Trigonal Mg3WO6 from first principles

Mg3WO6 was built from Mg3MoO6 (R3) by replacing Mo by W.

How was it computed?
VASP relaxed the cell in r2SCAN, with PBE PAW potentials (O, Mg, W_sv), a 520 eV cutoff, Gaussian smearing of 0.02 eV. That geometry also served for the hybrid HSE06 (Quantum ESPRESSO). A copy was also relaxed with PBEsol (VASP).

Computing times, on virtual CPUs of a shared Intel Xeon server
Method | k-points | One run
r2SCAN (VASP) | 6×6×6 | not given
PBEsol (VASP) | 6×6×6 | not given
MS2 (VASP) | 6×6×6 | not given
TASK (GPAW) | 6×6×6 | 3.5 min on 4 CPUs
HSE06 (Quantum ESPRESSO) | 4×4×4 | not given
B1WC (VASP) | 3×3×3 | not given
One run is the wall time to compute the 10-atom cell from scratch, at fixed geometry with those k-points, plus any analysis of its bands, orbitals and charges, which differs between methods. Semilocal runs correct the energies, forces and stresses of B1WC (VASP) for a coarse k-mesh, and a single run's time leaves them out.

Spin-orbit coupling is left out of the properties listed below, though the crystal holds W.

Where are the atoms?
The crystal is trigonal (R3). Its primitive cell in JSON:
{"lattice_angstrom": [[2.5622, 1.4793, 4.609], [-2.5622, 1.4793, 4.609], [0.0, -2.9585, 4.609]], "species": ["O", "O", "O", "O", "O", "O", "Mg", "Mg", "Mg", "W"], "fractional": [[0.562, 0.9243, 0.1923], [0.9243, 0.1923, 0.562], [0.1923, 0.562, 0.9243], [0.3946, 0.0906, 0.676], [0.0906, 0.676, 0.3946], [0.676, 0.3946, 0.0906], [0.999, 0.999, 0.999], [0.7863, 0.7863, 0.7863], [0.4977, 0.4977, 0.4977], [0.294, 0.294, 0.294]]}

What does the calculation predict?
Property | Method and value
Band gap (eV) | r2SCAN gives 3.71, HSE06 gives 4.33, PBEsol gives 3.30
Formation energy (eV/atom) | r2SCAN gives −2.804, PBEsol gives −2.624
Volume per atom (Å³) | r2SCAN gives 10.48, PBEsol gives 10.52
Mean static permittivity | PBEsol gives 15.2

In r2SCAN the gap is indirect; the valence edge is mainly O p; the conduction edge is mainly W d.

What is known of its stability?
At 0 K, PBEsol finds no imaginary vibration at the zone centre.